Crystal record: HfZrSi4 (F222)

This crystal was derived from HfTiSi4 (F222; itself made from TiSi2 by substitution) by replacing Ti by Zr.

We optimised the atoms and lattice with plane-wave PBE in GPAW, keeping the symmetry. For comparison we relaxed it with the machine-learned potential PET-OMat-S.

Computing times, on virtual CPUs of a shared server
Method | k-points | One run
PBE (GPAW) | 10×10×10 | 3.6 min on 8 CPUs
PET-OMat-S | n/a | under 1 s on 1 CPU
One run is the wall time to compute the 6-atom cell from scratch, at fixed geometry with those k-points, plus any analysis of its bands, orbitals and charges, which differs between methods.

The density of states is a broadened average over interpolated bands, and can be 20% or more from the value at the Fermi level itself.

The crystal is orthorhombic (F222). Its primitive cell in JSON:
{"lattice_angstrom": [[0.0, 4.3341, 4.4774], [2.5445, 0.0, 4.4774], [2.5445, 4.3341, 0.0]], "species": ["Si", "Si", "Si", "Si", "Zr", "Hf"], "fractional": [[0.8447, 0.1553, 0.8447], [0.1553, 0.8447, 0.1553], [0.0947, 0.4053, 0.0947], [0.4053, 0.0947, 0.4053], [0.5, 0.5, 0.5], [0.75, 0.75, 0.75]]}

Property | PBE | PET-OMat-S
Formation energy (eV/atom) | −0.541 | −0.510
Volume per atom (Å³) | 16.46 | 16.52
Bulk modulus (GPa) | n/a | 123
Density of states at E_F (states/eV per atom) | 0.32 | n/a

It has no band gap in PBE, and the states at the Fermi level are mainly Zr d, Hf d and Si p.

At 0 K, PET-OMat-S finds no imaginary vibration in a supercell of 48 atoms.